Relaxed structures: TlInSSe

Biaxial strain was applied to TlInSSe in the (100) plane. Positive strain is tensile. Indices refer to the conventional cell of the ordered crystal (P4/mmm). The atoms and the rest of the lattice relaxed, so that the only stress is the imposed one.

TlInSSe (P4/mmm), +1.2% biaxial strain in the (100) plane, relaxed in PBE (VASP):
{"group": "Pmmm", "cell": {"a": 4.127, "b": 4.23, "c": 5.919}, "sites": [["In", "1d", 0.5, 0, 0.5], ["S", "1b", 0.5, 0, 0], ["Se", "1g", 0, 0.5, 0.5], ["Tl", "1e", 0, 0.5, 0]]}

TlInSSe (P4/mmm), +2.4% biaxial strain in the (100) plane, relaxed in PBE (VASP):
{"group": "Pmmm", "cell": {"a": 4.078, "b": 4.281, "c": 5.989}, "sites": [["In", "1d", 0.5, 0, 0.5], ["S", "1b", 0.5, 0, 0], ["Se", "1g", 0, 0.5, 0.5], ["Tl", "1e", 0, 0.5, 0]]}

TlInSSe (P4/mmm), +3.6% biaxial strain in the (100) plane, relaxed in PBE (VASP):
{"group": "Pmmm", "cell": {"a": 4.035, "b": 4.331, "c": 6.059}, "sites": [["In", "1d", 0.5, 0, 0.5], ["S", "1b", 0.5, 0, 0], ["Se", "1g", 0, 0.5, 0.5], ["Tl", "1e", 0, 0.5, 0]]}

TlInSSe (P4/mmm), +3.6% biaxial strain in the (100) plane, other dimensions held, relaxed in PBE (VASP):
{"group": "Pmmm", "cell": {"a": 4.18, "b": 4.331, "c": 6.059}, "sites": [["In", "1d", 0.5, 0, 0.5], ["S", "1b", 0.5, 0, 0], ["Se", "1g", 0, 0.5, 0.5], ["Tl", "1e", 0, 0.5, 0]]}
